Relaxed structures: Zn4As2Se

In Zn4As2Se, one As atom in 8 (6-fold site) was replaced by Ge or Bi. All runs used one cell of 28 atoms, in which the atoms and the lattice relaxed.

Zn4As2Se (Cmcm), relaxed in r2SCAN:
{"group": "Cmcm", "cell": {"a": 6.635, "b": 11.195, "c": 7.981}, "sites": [["As", "4a", 0, 0, 0], ["As", "4c", 0, 0.336, 0.25], ["Se", "4c", 0, 0.3359, 0.75], ["Zn", "8f", 0, 0.2187, 0.0042], ["Zn", "8g", 0.2438, 0.0085, 0.75]]}

Ge substituting for As (6-fold site) in Zn4As2Se (Cmcm), 1 in 8, relaxed in r2SCAN:
{"group": "C2/m", "cell": {"a": 19.445, "b": 6.636, "c": 11.236, "beta": 125.28}, "sites": [["As", "2d", 0, 0.5, 0.5], ["As", "4i", 0.1241, 0, 0.7883], ["As", "4i", 0.1263, 0.5, 0.2914], ["As", "4i", 0.2499, 0.5, 0.7497], ["Ge", "2a", 0, 0, 0], ["Se", "4i", 0.1238, 0, 0.4606], ["Se", "4i", 0.1256, 0.5, 0.961], ["Zn", "4i", 0.0021, 0.5, 0.2838], ["Zn", "4i", 0.0021, 0, 0.7885], ["Zn", "4i", 0.2472, 0, 0.0293], ["Zn", "4i", 0.2499, 0.5, 0.5321], ["Zn", "8j", 0.1218, 0.2446, 0.1302], ["Zn", "8j", 0.1255, 0.2535, 0.6339]]}

Ge substituting for As (6-fold site) in Zn4As2Se (Cmcm), 1 in 8, relaxed in PBEsol:
{"group": "C2/m", "cell": {"a": 19.431, "b": 6.493, "c": 11.204, "beta": 125.16}, "sites": [["As", "2d", 0, 0.5, 0.5], ["As", "4i", 0.1242, 0, 0.4582], ["As", "4i", 0.1265, 0.5, 0.9597], ["As", "4i", 0.2498, 0.5, 0.75], ["Ge", "2a", 0, 0, 0], ["Se", "4i", 0.1235, 0, 0.7863], ["Se", "4i", 0.1256, 0.5, 0.2897], ["Zn", "4i", 0.0016, 0.5, 0.7199], ["Zn", "4i", 0.0016, 0, 0.2152], ["Zn", "4i", 0.248, 0, 0.4656], ["Zn", "4i", 0.249, 0, 0.0312], ["Zn", "8j", 0.1225, 0.2429, 0.1145], ["Zn", "8j", 0.1253, 0.255, 0.6172]]}

Bi substituting for As (6-fold site) in Zn4As2Se (Cmcm), 1 in 8, relaxed in r2SCAN:
{"group": "C2/m", "cell": {"a": 19.691, "b": 6.709, "c": 11.287, "beta": 124.93}, "sites": [["As", "2d", 0, 0.5, 0.5], ["As", "4i", 0.1265, 0, 0.7849], ["As", "4i", 0.1288, 0.5, 0.2976], ["As", "4i", 0.248, 0.5, 0.7501], ["Bi", "2a", 0, 0, 0], ["Se", "4i", 0.1272, 0, 0.4671], ["Se", "4i", 0.1277, 0.5, 0.9602], ["Zn", "4i", 0.0014, 0, 0.7656], ["Zn", "4i", 0.0024, 0.5, 0.2809], ["Zn", "4i", 0.2447, 0, 0.0262], ["Zn", "4i", 0.2492, 0, 0.4644], ["Zn", "8j", 0.1242, 0.2598, 0.6323], ["Zn", "8j", 0.1342, 0.2563, 0.1431]]}

Bi substituting for As (6-fold site) in Zn4As2Se (Cmcm), 1 in 8, relaxed in PBEsol:
{"group": "C2/m", "cell": {"a": 19.664, "b": 6.584, "c": 11.256, "beta": 124.92}, "sites": [["As", "2d", 0, 0.5, 0.5], ["As", "4i", 0.1264, 0, 0.467], ["As", "4i", 0.1292, 0.5, 0.9578], ["As", "4i", 0.2483, 0.5, 0.7456], ["Bi", "2a", 0, 0, 0], ["Se", "4i", 0.1273, 0, 0.7863], ["Se", "4i", 0.1277, 0.5, 0.2949], ["Zn", "4i", 0.0009, 0, 0.2367], ["Zn", "4i", 0.0018, 0.5, 0.7228], ["Zn", "4i", 0.2453, 0, 0.4641], ["Zn", "4i", 0.2477, 0, 0.0334], ["Zn", "8j", 0.1241, 0.2614, 0.6165], ["Zn", "8j", 0.1346, 0.2568, 0.1256]]}
